Relaxed structures: Mg3Rh2Ni

In Mg3Rh2Ni, every Ni atom was replaced by Ir or Au. Each began in the structure of Mg3Rh2Ni, and the atoms and the lattice relaxed within its symmetry.

Mg3Rh2Ni (Cmmm), relaxed in PBEsol (our DFT code):
{"group": "Cmmm", "cell": {"a": 4.289, "b": 12.879, "c": 3.11}, "sites": [["Mg", "2a", 0, 0, 0], ["Mg", "4i", 0, 0.3334, 0], ["Ni", "2c", 0, 0.5, 0.5], ["Rh", "4j", 0, 0.1636, 0.5]]}

Mg3Rh2Ni (Cmmm), relaxed in AM05 (VASP):
{"group": "Cmmm", "cell": {"a": 4.296, "b": 12.896, "c": 3.11}, "sites": [["Mg", "2a", 0, 0, 0], ["Mg", "4i", 0, 0.3335, 0], ["Ni", "2c", 0, 0.5, 0.5], ["Rh", "4j", 0, 0.1638, 0.5]]}

Mg3Rh2Ni (Cmmm), relaxed in r2SCAN+rVV10 (our DFT code):
{"group": "Cmmm", "cell": {"a": 4.289, "b": 12.879, "c": 3.1}, "sites": [["Mg", "2a", 0, 0, 0], ["Mg", "4i", 0, 0.3333, 0], ["Ni", "2c", 0, 0.5, 0.5], ["Rh", "4j", 0, 0.1634, 0.5]]}

Mg3Rh2Ni (Cmmm), relaxed in LDA (SIESTA):
{"group": "Cmmm", "cell": {"a": 4.256, "b": 12.773, "c": 3.076}, "sites": [["Mg", "2a", 0, 0, 0], ["Mg", "4i", 0, 0.3342, 0], ["Ni", "2c", 0, 0.5, 0.5], ["Rh", "4j", 0, 0.1639, 0.5]]}

Mg3Rh2Ir (Cmmm), relaxed in PBEsol (our DFT code):
{"group": "Cmmm", "cell": {"a": 4.366, "b": 13.092, "c": 3.076}, "sites": [["Ir", "2c", 0, 0.5, 0.5], ["Mg", "2a", 0, 0, 0], ["Mg", "4i", 0, 0.3326, 0], ["Rh", "4j", 0, 0.1662, 0.5]]}

Mg3Rh2Ir (Cmmm), relaxed in AM05 (VASP):
{"group": "Cmmm", "cell": {"a": 4.366, "b": 13.094, "c": 3.077}, "sites": [["Ir", "2c", 0, 0.5, 0.5], ["Mg", "2a", 0, 0, 0], ["Mg", "4i", 0, 0.3327, 0], ["Rh", "4j", 0, 0.1662, 0.5]]}

Mg3Rh2Ir (Cmmm), relaxed in r2SCAN+rVV10 (our DFT code):
{"group": "Cmmm", "cell": {"a": 4.359, "b": 13.07, "c": 3.077}, "sites": [["Ir", "2c", 0, 0.5, 0.5], ["Mg", "2a", 0, 0, 0], ["Mg", "4i", 0, 0.3329, 0], ["Rh", "4j", 0, 0.1666, 0.5]]}

Mg3Rh2Ir (Cmmm), relaxed in LDA (SIESTA):
{"group": "Cmmm", "cell": {"a": 4.335, "b": 12.997, "c": 3.052}, "sites": [["Ir", "2c", 0, 0.5, 0.5], ["Mg", "2a", 0, 0, 0], ["Mg", "4i", 0, 0.3326, 0], ["Rh", "4j", 0, 0.1663, 0.5]]}

Mg3Rh2Au (Cmmm), relaxed in PBEsol (our DFT code):
{"group": "Cmmm", "cell": {"a": 4.352, "b": 13.038, "c": 3.234}, "sites": [["Au", "2c", 0, 0.5, 0.5], ["Mg", "2a", 0, 0, 0], ["Mg", "4i", 0, 0.3259, 0], ["Rh", "4j", 0, 0.1623, 0.5]]}

Mg3Rh2Au (Cmmm), relaxed in AM05 (VASP):
{"group": "Cmmm", "cell": {"a": 4.352, "b": 13.041, "c": 3.236}, "sites": [["Au", "2c", 0, 0.5, 0.5], ["Mg", "2a", 0, 0, 0], ["Mg", "4i", 0, 0.326, 0], ["Rh", "4j", 0, 0.1622, 0.5]]}

Mg3Rh2Au (Cmmm), relaxed in r2SCAN+rVV10 (our DFT code):
{"group": "Cmmm", "cell": {"a": 4.353, "b": 13.04, "c": 3.225}, "sites": [["Au", "2c", 0, 0.5, 0.5], ["Mg", "2a", 0, 0, 0], ["Mg", "4i", 0, 0.3258, 0], ["Rh", "4j", 0, 0.1624, 0.5]]}

Mg3Rh2Au (Cmmm), relaxed in LDA (SIESTA):
{"group": "Cmmm", "cell": {"a": 4.327, "b": 12.963, "c": 3.195}, "sites": [["Au", "2c", 0, 0.5, 0.5], ["Mg", "2a", 0, 0, 0], ["Mg", "4i", 0, 0.3262, 0], ["Rh", "4j", 0, 0.1626, 0.5]]}

Mg3Rh2Au (Cmmm), held on the lattice of Mg3Rh2Ni, relaxed in r2SCAN (our DFT code):
{"group": "Cmmm", "cell": {"a": 4.303, "b": 12.922, "c": 3.111}, "sites": [["Au", "2c", 0, 0.5, 0.5], ["Mg", "2a", 0, 0, 0], ["Mg", "4i", 0, 0.3259, 0], ["Rh", "4j", 0, 0.1628, 0.5]]}

Mg3Rh2Au (Cmmm), held on the lattice of Mg3Rh2Ni, relaxed in PBEsol (our DFT code):
{"group": "Cmmm", "cell": {"a": 4.289, "b": 12.879, "c": 3.11}, "sites": [["Au", "2c", 0, 0.5, 0.5], ["Mg", "2a", 0, 0, 0], ["Mg", "4i", 0, 0.3261, 0], ["Rh", "4j", 0, 0.1627, 0.5]]}

Mg3Rh2Au (Cmmm), held on the lattice of Mg3Rh2Ni, relaxed in AM05 (VASP):
{"group": "Cmmm", "cell": {"a": 4.296, "b": 12.896, "c": 3.11}, "sites": [["Au", "2c", 0, 0.5, 0.5], ["Mg", "2a", 0, 0, 0], ["Mg", "4i", 0, 0.3262, 0], ["Rh", "4j", 0, 0.1626, 0.5]]}

Mg3Rh2Au (Cmmm), held on the lattice of Mg3Rh2Ni, relaxed in r2SCAN+rVV10 (our DFT code):
{"group": "Cmmm", "cell": {"a": 4.289, "b": 12.879, "c": 3.1}, "sites": [["Au", "2c", 0, 0.5, 0.5], ["Mg", "2a", 0, 0, 0], ["Mg", "4i", 0, 0.3261, 0], ["Rh", "4j", 0, 0.1628, 0.5]]}

Mg3Rh2Au (Cmmm), held on the lattice of Mg3Rh2Ni, relaxed in LDA (SIESTA):
{"group": "Cmmm", "cell": {"a": 4.256, "b": 12.773, "c": 3.077}, "sites": [["Au", "2c", 0, 0.5, 0.5], ["Mg", "2a", 0, 0, 0], ["Mg", "4i", 0, 0.3264, 0], ["Rh", "4j", 0, 0.163, 0.5]]}
